Relaxed structures: TbVO4

Films of TbVO4 were cut with (100) or (110) faces. Each has the bulk's composition, and bare surfaces. The in-plane lattice was held at the bulk's, and all atoms relaxed.

TbVO4 (I41/amd), spin-polarized, relaxed in PBEsol:
{"group": "I4_1/amd", "origin": 2, "cell": {"a": 7.139, "c": 6.252}, "sites": [["O", "16h", 0, 0.0656, 0.7006], ["Tb", "4b", 0, 0.25, 0.375], ["V", "4a", 0, 0.25, 0.875]]}

TbVO4 (I41/amd), spin-polarized, relaxed in r2SCAN:
{"group": "I4_1/amd", "origin": 2, "cell": {"a": 7.161, "c": 6.311}, "sites": [["O", "16h", 0, 0.0655, 0.7033], ["Tb", "4b", 0, 0.25, 0.375], ["V", "4a", 0, 0.25, 0.875]]}

The (100) surface of TbVO4 (I41/amd), 10.7 Å film, spin-polarized, relaxed in PBEsol:
36
Lattice="7.139 0 0 0 6.2523 0 0 0 22.7711" pbc="T T F"
O 3.57 5.085 6.564
O 0 5.856 6.564
O 2.261 1.126 7.701
O 4.878 1.126 7.701
O 1.308 3.563 7.701
O 5.831 3.563 7.701
V 0 4.698 7.756
V 3.57 6.243 7.756
Tb 0 1.521 7.887
Tb 3.57 3.168 7.887
O 3.57 5.192 9.137
O 0 5.75 9.137
O 0 2.022 10.07
O 3.57 2.667 10.07
O 2.251 0.488 11.386
O 4.888 0.488 11.386
V 3.57 1.569 11.386
V 0 3.12 11.386
O 1.318 4.202 11.386
O 5.821 4.202 11.386
Tb 3.57 4.715 11.386
Tb 0 6.227 11.386
O 0 2.022 12.701
O 3.57 2.667 12.701
O 3.57 5.192 13.634
O 0 5.75 13.634
Tb 0 1.521 14.884
Tb 3.57 3.168 14.884
V 0 4.698 15.015
V 3.57 6.243 15.015
O 2.261 1.126 15.07
O 4.878 1.126 15.07
O 1.308 3.563 15.07
O 5.831 3.563 15.07
O 3.57 5.085 16.208
O 0 5.856 16.208
